Relaxed structures: As2O3

In As2O3, a fraction x of the As atoms was replaced by Sb. Every composition used one cell of 20 atoms with 8 of these sites, and the atoms and the lattice relaxed.

SbAsO3 (P21/c), relaxed in PBE+D3(BJ) (Quantum ESPRESSO) (doubtful):
{"group": "P2_1/c", "cell": {"a": 4.511, "b": 12.954, "c": 6.76, "beta": 126.36}, "sites": [["As", "4e", 0.2342, 0.0898, 0.2711], ["O", "4e", 0.1309, 0.6375, 0.5369], ["O", "4e", 0.3844, 0.2077, 0.4538], ["O", "4e", 0.4519, 0.589, 0.3162], ["Sb", "4e", 0.3276, 0.1447, 0.8377]]}

Sb2O3 (P21/c), relaxed in PBE+D3(BJ) (Quantum ESPRESSO):
{"group": "P2_1/c", "cell": {"a": 4.222, "b": 14.403, "c": 7.036, "beta": 126.14}, "sites": [["O", "4e", 0.2077, 0.6421, 0.5702], ["O", "4e", 0.2984, 0.212, 0.4363], ["O", "4e", 0.486, 0.6041, 0.3441], ["Sb", "4e", 0.1223, 0.0926, 0.261], ["Sb", "4e", 0.1903, 0.1575, 0.8201]]}
